Relaxed structures: Ag2Ga2S3Se

In Ag2Ga2S3Se, every Ag atom was replaced by Li, Na or Au. Each began in the structure of Ag2Ga2S3Se, and the atoms and the lattice relaxed within its symmetry.

Ag2Ga2S3Se (C2), relaxed in HSE06 (our DFT code):
{"group": "C2", "cell": {"a": 12.056, "b": 5.788, "c": 5.88, "beta": 118.43}, "sites": [["Ag", "4c", 0.1329, 0.0001, 0.8706], ["Ga", "4c", 0.1266, 0.4837, 0.3814], ["S", "2b", 0, 0.2764, 0.5], ["S", "4c", 0.2492, 0.2344, 0.2928], ["Se", "2a", 0, 0.7088, 0]]}

Ag2Ga2S3Se (C2), relaxed in r2SCAN (our DFT code):
{"group": "C2", "cell": {"a": 11.993, "b": 5.763, "c": 5.876, "beta": 118.56}, "sites": [["Ag", "4c", 0.1349, 0.0008, 0.8708], ["Ga", "4c", 0.1261, 0.4837, 0.3804], ["S", "2b", 0, 0.2745, 0.5], ["S", "4c", 0.2488, 0.2334, 0.2918], ["Se", "2a", 0, 0.7114, 0]]}

Ag2Ga2S3Se (C2), relaxed in LDA (VASP):
{"group": "C2", "cell": {"a": 11.952, "b": 5.598, "c": 5.695, "beta": 117.82}, "sites": [["Ag", "4c", 0.1343, 0.0004, 0.8689], ["Ga", "4c", 0.1261, 0.4835, 0.3806], ["S", "2b", 0, 0.266, 0.5], ["S", "4c", 0.2486, 0.2334, 0.2824], ["Se", "2a", 0, 0.7209, 0]]}

Ag2Ga2S3Se (C2), relaxed in GAM (VASP):
{"group": "C2", "cell": {"a": 12.259, "b": 5.95, "c": 6.046, "beta": 118.69}, "sites": [["Ag", "4c", 0.1319, 0.0004, 0.8692], ["Ga", "4c", 0.1273, 0.483, 0.3827], ["S", "2b", 0, 0.2835, 0.5], ["S", "4c", 0.2492, 0.234, 0.2999], ["Se", "2a", 0, 0.7031, 0]]}

Ag2Ga2S3Se (C2), relaxed in HISS (our DFT code):
{"group": "C2", "cell": {"a": 11.959, "b": 5.775, "c": 5.863, "beta": 118.57}, "sites": [["Ag", "4c", 0.1323, 0.0001, 0.871], ["Ga", "4c", 0.1268, 0.4837, 0.3819], ["S", "2b", 0, 0.2789, 0.5], ["S", "4c", 0.2494, 0.2347, 0.2953], ["Se", "2a", 0, 0.7055, 0]]}

Li2Ga2S3Se (C2), relaxed in LDA (VASP):
{"group": "C2", "cell": {"a": 11.642, "b": 5.509, "c": 5.592, "beta": 117.97}, "sites": [["Ga", "4c", 0.1261, 0.4831, 0.3811], ["Li", "4c", 0.1331, 0.0002, 0.8708], ["S", "2b", 0, 0.2523, 0.5], ["S", "4c", 0.2497, 0.2349, 0.2717], ["Se", "2a", 0, 0.7326, 0]]}

Li2Ga2S3Se (C2), relaxed in HISS (our DFT code):
{"group": "C2", "cell": {"a": 11.744, "b": 5.592, "c": 5.66, "beta": 118.08}, "sites": [["Ga", "4c", 0.1266, 0.4832, 0.3817], ["Li", "4c", 0.1321, 0.0002, 0.8706], ["S", "2b", 0, 0.2593, 0.5], ["S", "4c", 0.2499, 0.2354, 0.2775], ["Se", "2a", 0, 0.7245, 0]]}

Na2Ga2S3Se (C2), relaxed in PBEsol (our DFT code):
{"group": "C2", "cell": {"a": 11.013, "b": 6.37, "c": 6.449, "beta": 124.36}, "sites": [["Ga", "4c", 0.1276, 0.4842, 0.3828], ["Na", "4c", 0.1379, 0.002, 0.8783], ["S", "2b", 0, 0.2966, 0.5], ["S", "4c", 0.2496, 0.2343, 0.3146], ["Se", "2a", 0, 0.684, 0]]}

Na2Ga2S3Se (C2), relaxed in r2SCAN (our DFT code):
{"group": "C2", "cell": {"a": 11.112, "b": 6.362, "c": 6.441, "beta": 123.96}, "sites": [["Ga", "4c", 0.1276, 0.4842, 0.3828], ["Na", "4c", 0.1374, 0.0017, 0.8782], ["S", "2b", 0, 0.2976, 0.5], ["S", "4c", 0.2499, 0.2346, 0.3157], ["Se", "2a", 0, 0.683, 0]]}

Na2Ga2S3Se (C2), relaxed in LDA (VASP):
{"group": "C2", "cell": {"a": 10.817, "b": 6.296, "c": 6.378, "beta": 124.63}, "sites": [["Ga", "4c", 0.1276, 0.4841, 0.3828], ["Na", "4c", 0.1389, 0.0019, 0.8794], ["S", "2b", 0, 0.2932, 0.5], ["S", "4c", 0.2498, 0.2344, 0.3116], ["Se", "2a", 0, 0.6876, 0]]}

Na2Ga2S3Se (C2), relaxed in HISS (our DFT code):
{"group": "C2", "cell": {"a": 11.19, "b": 6.305, "c": 6.386, "beta": 123.35}, "sites": [["Ga", "4c", 0.1276, 0.484, 0.3829], ["Na", "4c", 0.1363, 0.002, 0.8773], ["S", "2b", 0, 0.2996, 0.5], ["S", "4c", 0.25, 0.7345, 0.6822], ["Se", "2a", 0, 0.6808, 0]]}

Au2Ga2S3Se (C2), relaxed in PBEsol (our DFT code):
{"group": "C2", "cell": {"a": 11.938, "b": 5.704, "c": 5.688, "beta": 118.44}, "sites": [["Au", "4c", 0.1212, 0.024, 0.4879], ["Ga", "4c", 0.1322, 0.5007, 0.8982], ["S", "2b", 0, 0.6977, 0.5], ["S", "4c", 0.2312, 0.7927, 0.2079], ["Se", "2a", 0, 0.246, 0]]}

Au2Ga2S3Se (C2), relaxed in r2SCAN (our DFT code):
{"group": "C2", "cell": {"a": 11.898, "b": 5.802, "c": 5.892, "beta": 118.68}, "sites": [["Au", "4c", 0.1309, 0.0127, 0.5413], ["Ga", "4c", 0.13, 0.504, 0.8999], ["S", "2b", 0, 0.6913, 0.5], ["S", "4c", 0.2296, 0.7978, 0.1956], ["Se", "2a", 0, 0.2582, 0]]}

Au2Ga2S3Se (C2), relaxed in LDA (VASP):
{"group": "C2", "cell": {"a": 11.793, "b": 5.668, "c": 5.622, "beta": 118.24}, "sites": [["Au", "4c", 0.1198, 0.0252, 0.4773], ["Ga", "4c", 0.1327, 0.5013, 0.8968], ["S", "2b", 0, 0.6972, 0.5], ["S", "4c", 0.231, 0.7909, 0.2092], ["Se", "2a", 0, 0.2465, 0]]}

Au2Ga2S3Se (C2), relaxed in GAM (VASP):
{"group": "C2", "cell": {"a": 12.295, "b": 5.941, "c": 6.242, "beta": 119.0}, "sites": [["Au", "4c", 0.1317, 0.0072, 0.5669], ["Ga", "4c", 0.1268, 0.5086, 0.8951], ["S", "2b", 0, 0.6934, 0.5], ["S", "4c", 0.2354, 0.7898, 0.1871], ["Se", "2a", 0, 0.2739, 0]]}

Au2Ga2S3Se (C2), relaxed in HISS (our DFT code):
{"group": "C2", "cell": {"a": 12.034, "b": 5.728, "c": 5.743, "beta": 118.49}, "sites": [["Au", "4c", 0.1169, 0.9734, 0.7724], ["Ga", "4c", 0.1307, 0.4972, 0.3739], ["S", "2b", 0, 0.3022, 0.5], ["S", "4c", 0.2359, 0.2203, 0.2721], ["Se", "2a", 0, 0.7374, 0]]}

Au2Ga2S3Se (C2), held on the lattice of Ag2Ga2S3Se, relaxed in HSE06 (our DFT code):
{"group": "C2", "cell": {"a": 12.055, "b": 5.789, "c": 5.88, "beta": 118.44}, "sites": [["Au", "4c", 0.1239, 0.9827, 0.7362], ["Ga", "4c", 0.1302, 0.498, 0.3626], ["S", "2b", 0, 0.3053, 0.5], ["S", "4c", 0.2341, 0.2075, 0.2713], ["Se", "2a", 0, 0.7398, 0]]}

Au2Ga2S3Se (C2), held on the lattice of Ag2Ga2S3Se, relaxed in PBEsol (our DFT code):
{"group": "C2", "cell": {"a": 12.041, "b": 5.667, "c": 5.766, "beta": 117.95}, "sites": [["Au", "4c", 0.1194, 0.975, 0.7523], ["Ga", "4c", 0.1316, 0.5004, 0.366], ["S", "2b", 0, 0.3016, 0.5], ["S", "4c", 0.2331, 0.2081, 0.2594], ["Se", "2a", 0, 0.7531, 0]]}

Au2Ga2S3Se (C2), held on the lattice of Ag2Ga2S3Se, relaxed in r2SCAN (our DFT code):
{"group": "C2", "cell": {"a": 11.992, "b": 5.763, "c": 5.876, "beta": 118.57}, "sites": [["Au", "4c", 0.1276, 0.9866, 0.7241], ["Ga", "4c", 0.1307, 0.4982, 0.3585], ["S", "2b", 0, 0.3083, 0.5], ["S", "4c", 0.2323, 0.2009, 0.267], ["Se", "2a", 0, 0.742, 0]]}

Au2Ga2S3Se (C2), held on the lattice of Ag2Ga2S3Se, relaxed in LDA (VASP):
{"group": "C2", "cell": {"a": 11.952, "b": 5.598, "c": 5.695, "beta": 117.81}, "sites": [["Au", "4c", 0.118, 0.9741, 0.7624], ["Ga", "4c", 0.1321, 0.4999, 0.3685], ["S", "2b", 0, 0.3017, 0.5], ["S", "4c", 0.2332, 0.2095, 0.2577], ["Se", "2a", 0, 0.7527, 0]]}

Au2Ga2S3Se (C2), held on the lattice of Ag2Ga2S3Se, relaxed in HISS (our DFT code):
{"group": "C2", "cell": {"a": 11.96, "b": 5.773, "c": 5.864, "beta": 118.57}, "sites": [["Au", "4c", 0.115, 0.9732, 0.7685], ["Ga", "4c", 0.1306, 0.498, 0.3732], ["S", "2b", 0, 0.3021, 0.5], ["S", "4c", 0.2369, 0.2209, 0.2769], ["Se", "2a", 0, 0.7351, 0]]}
